Relaxed structures: CoAl2

In CoAl2, one Al atom in 16 was replaced by Si or Cd. All runs used one cell of 24 atoms, in which the atoms and the lattice relaxed.

CoAl2 (P4/mmm), relaxed in HSE06:
{"group": "P4/mmm", "cell": {"a": 4.066, "c": 2.619}, "sites": [["Al", "2f", 0, 0.5, 0], ["Co", "1b", 0, 0, 0.5]]}

Si substituting for Al in CoAl2 (P4/mmm), 1 in 16, relaxed in r2SCAN:
{"group": "Immm", "cell": {"a": 8.094, "b": 8.174, "c": 10.502}, "sites": [["Al", "2a", 0, 0, 0], ["Al", "2c", 0, 0, 0.5], ["Al", "2d", 0, 0.5, 0], ["Al", "4i", 0, 0, 0.2487], ["Al", "4j", 0, 0.5, 0.2512], ["Al", "8k", 0.25, 0.25, 0.25], ["Al", "8n", 0.2439, 0.2487, 0.5], ["Co", "8m", 0.2442, 0.5, 0.3776], ["Co", "8m", 0.25, 0.5, 0.1261], ["Si", "2b", 0, 0.5, 0.5]]}

Si substituting for Al in CoAl2 (P4/mmm), 1 in 16, relaxed in PBEsol:
{"group": "Immm", "cell": {"a": 8.07, "b": 8.154, "c": 10.513}, "sites": [["Al", "2a", 0, 0, 0], ["Al", "2c", 0, 0, 0.5], ["Al", "2d", 0, 0.5, 0], ["Al", "4i", 0, 0, 0.2485], ["Al", "4j", 0, 0.5, 0.2511], ["Al", "8k", 0.25, 0.25, 0.25], ["Al", "8n", 0.2435, 0.2488, 0.5], ["Co", "8m", 0.2442, 0.5, 0.3776], ["Co", "8m", 0.25, 0, 0.374], ["Si", "2b", 0, 0.5, 0.5]]}

Si substituting for Al in CoAl2 (P4/mmm), 1 in 16, relaxed in HSE06:
{"group": "Immm", "cell": {"a": 8.051, "b": 8.13, "c": 10.471}, "sites": [["Al", "2a", 0, 0, 0], ["Al", "2c", 0, 0, 0.5], ["Al", "2d", 0, 0.5, 0], ["Al", "4i", 0, 0, 0.2486], ["Al", "4j", 0, 0.5, 0.2513], ["Al", "8k", 0.25, 0.25, 0.25], ["Al", "8n", 0.2441, 0.2488, 0.5], ["Co", "8m", 0.2441, 0.5, 0.3775], ["Co", "8m", 0.25, 0.5, 0.1263], ["Si", "2b", 0, 0.5, 0.5]]}

Cd substituting for Al in CoAl2 (P4/mmm), 1 in 16, relaxed in r2SCAN:
{"group": "Immm", "cell": {"a": 8.153, "b": 8.293, "c": 10.563}, "sites": [["Al", "2a", 0, 0, 0], ["Al", "2b", 0, 0.5, 0.5], ["Al", "2c", 0, 0, 0.5], ["Al", "4i", 0, 0, 0.2519], ["Al", "4j", 0, 0.5, 0.2526], ["Al", "8k", 0.25, 0.25, 0.25], ["Al", "8n", 0.2489, 0.2461, 0], ["Cd", "2d", 0, 0.5, 0], ["Co", "8l", 0, 0.2399, 0.1287], ["Co", "8l", 0, 0.2503, 0.3763]]}

Cd substituting for Al in CoAl2 (P4/mmm), 1 in 16, relaxed in PBEsol:
{"group": "Immm", "cell": {"a": 8.131, "b": 8.268, "c": 10.564}, "sites": [["Al", "2a", 0, 0, 0], ["Al", "2b", 0, 0.5, 0.5], ["Al", "2c", 0, 0, 0.5], ["Al", "4i", 0, 0, 0.252], ["Al", "4j", 0, 0.5, 0.2519], ["Al", "8k", 0.25, 0.25, 0.25], ["Al", "8n", 0.2487, 0.2464, 0], ["Cd", "2d", 0, 0.5, 0], ["Co", "8l", 0, 0.2403, 0.1286], ["Co", "8l", 0, 0.2503, 0.3763]]}

Cd substituting for Al in CoAl2 (P4/mmm), 1 in 16, relaxed in HSE06:
{"group": "Immm", "cell": {"a": 8.103, "b": 8.257, "c": 10.54}, "sites": [["Al", "2a", 0, 0, 0], ["Al", "2b", 0, 0.5, 0.5], ["Al", "2c", 0, 0, 0.5], ["Al", "4i", 0, 0, 0.2519], ["Al", "4j", 0, 0.5, 0.2529], ["Al", "8k", 0.25, 0.25, 0.25], ["Al", "8n", 0.2489, 0.2457, 0], ["Cd", "2d", 0, 0.5, 0], ["Co", "8l", 0, 0.2392, 0.1289], ["Co", "8l", 0, 0.2504, 0.3763]]}
